Computed properties of CdAuSb (P4/nmm)

This crystal was derived from LiAuSb (F-43m) by rearranging the Li and Au atoms into a pattern of space group P4/nmm, then replacing Li by Cd.

Structure relaxed by LDA in the program VASP. Relaxed separately: the machine-learned potential MACE-MPA-0, r2SCAN+rVV10 (our DFT code) and PBEsol (our DFT code).

Computing times, on virtual CPUs of a shared Intel Xeon (Granite Rapids) server
Method | k-points | One run
LDA (VASP) | 9×9×7 | not given
PBEsol (our DFT code) | 9×9×7 | 26 s on 1 CPU
r2SCAN+rVV10 (our DFT code) | 9×9×7 | 1.7 min on 1 CPU
MACE-MPA-0 | n/a | under 1 s on 1 CPU
One run is the wall time to compute the 6-atom cell from scratch, at fixed geometry with those k-points, plus any analysis of its bands, orbitals and charges, which differs between methods.

A machine-learned potential finds that this structure, once disturbed, distorts and gains at least 39 meV per atom. The density of states is a broadened average over interpolated bands, and can be 20% or more from the value at the Fermi level itself.

{"space_group": "P4/nmm (No. 129, origin choice 1)", "abc_angstrom": [5.077, 5.077, 5.586], "angles": [90, 90, 90], "sites": [["Cd", "2a", 0, 0, 0], ["Au", "2b", 0, 0, 0.5], ["Sb", "2c", 0.5, 0, 0.2888]]}

At 0 K, MACE-MPA-0 finds a vibration that is very soft or unstable. In LDA it is unstable against its elements.

Property | Method and value
Formation energy (eV/atom) | LDA gives 0.056, MACE-MPA-0 gives 0.000, PBEsol gives 0.046
Volume per atom (Å³) | LDA gives 23.99, MACE-MPA-0 gives 25.99, r2SCAN+rVV10 gives 24.78, PBEsol gives 24.61
Density of states at E_F (states/eV per atom) | LDA gives 0.31, r2SCAN+rVV10 gives 0.31, PBEsol gives 0.33

It has no band gap in LDA.